Crystal record: MoCo4Al3 (P4/mmm)

This crystal was built from VCo4Al3 (P4/mmm) by replacing V by Ta, then replacing Ta by Mo.

Structure relaxed by r2SCAN in our DFT code. Relaxed separately: the hybrid HSE06 (our DFT code), PBEsol (our DFT code) and the machine-learned potential PET-OMat-S.

Computing times, on virtual CPUs of a shared AMD EPYC server
Method | k-points | One run
r2SCAN (our DFT code) | 13×13×3 | 35 s on 1 CPU
r2SCAN (VASP) | 13×13×3 | not given
PBEsol (our DFT code) | 13×13×3 | 23 s on 1 CPU
LAK (VASP) | 13×13×3 | not given
r2SCAN-L (VASP) | 13×13×3 | not given
HSE06 (our DFT code) | 11×11×3 | 63 s on 4 CPUs
PET-OMat-S | n/a | under 1 s on 1 CPU
PBEsol+DMFT (w2dynamics) | 16×16×4 | not given
One run is the wall time to compute the 8-atom cell from scratch, at fixed geometry with those k-points, plus any analysis of its bands, orbitals and charges, which differs between methods. DMFT's k-points and times are for primitive cells, which can have fewer atoms, and one run covers its bands and all the iterations of its loop.

The properties listed below are for a state with no moment on Co. HSE06 tends to make a metal's bands too wide and its moments too large, so a GGA is often nearer to measurement. The density of states is a broadened average over interpolated bands, and can be 20% or more from the value at the Fermi level itself.

Tetragonal, P4/mmm (No. 123), with a = 2.758 Å, c = 12.180 Å
Al 1b (0, 0, 1/2), 2g (0, 0, 0.2627)
Mo 1a (0, 0, 0)
Co 2h (1/2, 1/2, 0.1435), 2h (1/2, 1/2, 0.3824)

At 0 K, PBEsol finds no imaginary vibration at the zone centre.

Property | r2SCAN | HSE06 | PBEsol | PET-OMat-S
Formation energy (eV/atom) | −0.356 | −0.221 | −0.458 | −0.440
Volume per atom (Å³) | 11.58 | 11.39 | 11.53 | 11.91
Bulk modulus (GPa) | 219 | 228 | 216 | 193
Density of states at E_F (states/eV per atom) | 0.41 | 0.15 | 0.48 | n/a
Shear modulus (GPa) | 143 | 164 | 134 | 113
Debye temperature from elasticity (K) | 640 | 682 | 620 | 573
Highest phonon at Γ (cm⁻¹) | n/a | 445 | 405 | 391

It has no band gap in r2SCAN, and the states at the Fermi level are mainly Co d. It has none in HSE06 either. The hybrid M06-SX in the program VASP has no result, as it failed a test of convergence. The force field EAM has no result, as it relaxes the crystal to another structure. Dynamical mean-field theory (PBEsol+DMFT in w2dynamics; U = 7.3 eV and J = 0.88 eV on Co d; U = 3.2 eV and J = 0.53 eV on Mo d) describes the paramagnet at 600 K. Such results depend on U and J. The paramagnet is a Fermi liquid. It has a mass enhancement of 1.4 and no large unscreened d moment.